Relaxed structures: Mg2Co3Ni3C2

Biaxial strain was applied to Mg2Co3Ni3C2 in the (001) plane. Positive strain is tensile. The atoms and the rest of the lattice relaxed, so that the only stress is the imposed one.

Mg2Co3Ni3C2 (P-4m2), relaxed in LDA (VASP):
{"group": "P-4m2", "cell": {"a": 3.709, "c": 7.449}, "sites": [["C", "2f", 0.5, 0.5, 0.2498], ["Co", "1b", 0.5, 0.5, 0], ["Co", "2g", 0, 0.5, 0.243], ["Mg", "1a", 0, 0, 0], ["Mg", "1d", 0, 0, 0.5], ["Ni", "1c", 0.5, 0.5, 0.5], ["Ni", "2g", 0, 0.5, 0.7554]]}

Mg2Co3Ni3C2 (P-4m2), -3% biaxial strain in the (001) plane, relaxed in LDA (VASP):
{"group": "P-4m2", "cell": {"a": 3.598, "c": 7.589}, "sites": [["C", "2f", 0.5, 0.5, 0.2513], ["Co", "1b", 0.5, 0.5, 0], ["Co", "2g", 0, 0.5, 0.2409], ["Mg", "1a", 0, 0, 0], ["Mg", "1d", 0, 0, 0.5], ["Ni", "1c", 0.5, 0.5, 0.5], ["Ni", "2g", 0, 0.5, 0.7575]]}

Mg2Co3Ni3C2 (P-4m2), -1.5% biaxial strain in the (001) plane, relaxed in LDA (VASP):
{"group": "P-4m2", "cell": {"a": 3.653, "c": 7.515}, "sites": [["C", "2f", 0.5, 0.5, 0.2504], ["Co", "1b", 0.5, 0.5, 0], ["Co", "2g", 0, 0.5, 0.2421], ["Mg", "1a", 0, 0, 0], ["Mg", "1d", 0, 0, 0.5], ["Ni", "1c", 0.5, 0.5, 0.5], ["Ni", "2g", 0, 0.5, 0.7563]]}

Mg2Co3Ni3C2 (P-4m2), +1.5% biaxial strain in the (001) plane, relaxed in LDA (VASP):
{"group": "P-4m2", "cell": {"a": 3.765, "c": 7.388}, "sites": [["C", "2f", 0.5, 0.5, 0.2495], ["Co", "1b", 0.5, 0.5, 0], ["Co", "2g", 0, 0.5, 0.2437], ["Mg", "1a", 0, 0, 0], ["Mg", "1d", 0, 0, 0.5], ["Ni", "1c", 0.5, 0.5, 0.5], ["Ni", "2g", 0, 0.5, 0.7548]]}

Mg2Co3Ni3C2 (P-4m2), +3% biaxial strain in the (001) plane, relaxed in LDA (VASP):
{"group": "P-4m2", "cell": {"a": 3.82, "c": 7.331}, "sites": [["C", "2f", 0.5, 0.5, 0.2493], ["Co", "1b", 0.5, 0.5, 0], ["Co", "2g", 0, 0.5, 0.2443], ["Mg", "1a", 0, 0, 0], ["Mg", "1d", 0, 0, 0.5], ["Ni", "1c", 0.5, 0.5, 0.5], ["Ni", "2g", 0, 0.5, 0.7543]]}

Mg2Co3Ni3C2 (P-4m2), +3% biaxial strain in the (001) plane, other dimensions held, relaxed in LDA (VASP):
{"group": "P-4m2", "cell": {"a": 3.82, "c": 7.449}, "sites": [["C", "2f", 0.5, 0.5, 0.2492], ["Co", "1b", 0.5, 0.5, 0], ["Co", "2g", 0, 0.5, 0.2435], ["Mg", "1a", 0, 0, 0], ["Mg", "1d", 0, 0, 0.5], ["Ni", "1c", 0.5, 0.5, 0.5], ["Ni", "2g", 0, 0.5, 0.755]]}
